Relaxed structures: KScSn2O6

Biaxial strain was applied to KScSn2O6 in the (010) plane. Positive strain is tensile. Indices refer to the conventional cell of the ordered crystal (Pmm2). The atoms and the rest of the lattice relaxed, so that the only stress is the imposed one.

KScSn2O6 (Pmm2), -1.5% biaxial strain in the (010) plane, relaxed in PBE (VASP):
{"group": "Pmm2", "cell": {"a": 3.399, "b": 7.888, "c": 5.134}, "sites": [["K", "1d", 0.5, 0.5, 0.3784], ["O", "1a", 0, 0, 0.026], ["O", "1b", 0, 0.5, 0.7757], ["O", "2g", 0, 0.1682, 0.4855], ["O", "2h", 0.5, 0.2507, 0.0613], ["Sc", "1c", 0.5, 0, 0.3014], ["Sn", "2g", 0, 0.2456, 0.8525]]}

KScSn2O6 (Pmm2), -0.75% biaxial strain in the (010) plane, relaxed in PBE (VASP):
{"group": "Pmm2", "cell": {"a": 3.424, "b": 7.853, "c": 5.173}, "sites": [["K", "1d", 0.5, 0.5, 0.3795], ["O", "1a", 0, 0, 0.0291], ["O", "1b", 0, 0.5, 0.7747], ["O", "2g", 0, 0.1688, 0.4869], ["O", "2h", 0.5, 0.2502, 0.0585], ["Sc", "1c", 0.5, 0, 0.3007], ["Sn", "2g", 0, 0.2452, 0.8526]]}

KScSn2O6 (Pmm2), +0.75% biaxial strain in the (010) plane, relaxed in PBE (VASP):
{"group": "Pmm2", "cell": {"a": 3.476, "b": 7.786, "c": 5.251}, "sites": [["K", "1d", 0.5, 0.5, 0.3814], ["O", "1a", 0, 0, 0.0352], ["O", "1b", 0, 0.5, 0.7738], ["O", "2g", 0, 0.17, 0.4898], ["O", "2h", 0.5, 0.2489, 0.053], ["Sc", "1c", 0.5, 0, 0.2985], ["Sn", "2g", 0, 0.2442, 0.8527]]}

KScSn2O6 (Pmm2), +1.5% biaxial strain in the (010) plane, relaxed in PBE (VASP):
{"group": "Pmm2", "cell": {"a": 3.502, "b": 7.755, "c": 5.29}, "sites": [["K", "1d", 0.5, 0.5, 0.3823], ["O", "1a", 0, 0, 0.0382], ["O", "1b", 0, 0.5, 0.7738], ["O", "2g", 0, 0.1706, 0.4912], ["O", "2h", 0.5, 0.248, 0.0503], ["Sc", "1c", 0.5, 0, 0.2971], ["Sn", "2g", 0, 0.2437, 0.8527]]}

KScSn2O6 (Pmm2), +1.5% biaxial strain in the (010) plane, other dimensions held, relaxed in PBE (VASP):
{"group": "Pmm2", "cell": {"a": 3.502, "b": 7.819, "c": 5.29}, "sites": [["K", "1d", 0.5, 0.5, 0.3813], ["O", "1a", 0, 0, 0.0376], ["O", "1b", 0, 0.5, 0.7761], ["O", "2g", 0, 0.1702, 0.4916], ["O", "2h", 0.5, 0.2473, 0.0503], ["Sc", "1c", 0.5, 0, 0.2959], ["Sn", "2g", 0, 0.244, 0.8526]]}
